Computed properties of Ti4Co5Ag (P4/mmm)

Ti4Co5Ag was derived from Ti4Co5Cu (P4/mmm; itself made from Ti4Co5Ni by substitution) by replacing Cu by Ag.

Method
PBEsol: plane-wave DFT (VASP), gave the structure
PET-OMat-S: machine-learned potential, relaxed for itself
rSCAN: meta-GGA DFT (Quantum ESPRESSO), at the PBEsol geometry

Computing times, on virtual CPUs of a shared server
Method | k-points | One run
PBEsol (VASP) | 10×10×2 | not given
rSCAN (Quantum ESPRESSO) | 10×10×2 | 23 min on 12 CPUs
PET-OMat-S | n/a | under 1 s on 1 CPU
One run is the wall time to compute the 10-atom cell from scratch, at fixed geometry with those k-points, plus any analysis of its bands, orbitals and charges, which differs between methods.

The density of states is a broadened average over interpolated bands, and can be 20% or more from the value at the Fermi level itself. The properties listed below are for a state with no moment on Co.

Structure
Tetragonal, P4/mmm (No. 123), with a = 2.976 Å, c = 14.350 Å
Ti 2h (1/2, 1/2, 0.1977), 2h (1/2, 1/2, 0.4000)
Co 2g (0, 0, 0.1179), 2g (0, 0, 0.3047), 1b (0, 0, 1/2)
Ag 1c (1/2, 1/2, 0)

Properties
Formation energy (eV/atom): PBEsol gives −0.298, PET-OMat-S gives −0.279
Volume per atom (Å³): PBEsol gives 12.71, PET-OMat-S gives 13.39
Bulk modulus (GPa): PET-OMat-S gives 146
Density of states at E_F (states/eV per atom): PBEsol gives 0.80, rSCAN gives 0.73

It has no band gap in PBEsol, and the states at the Fermi level are mainly Co d and Ti d. The force field EAM has no result, as it relaxes the crystal to another structure.

Stability
At 0 K, PET-OMat-S finds no imaginary vibration in a supercell of 40 atoms.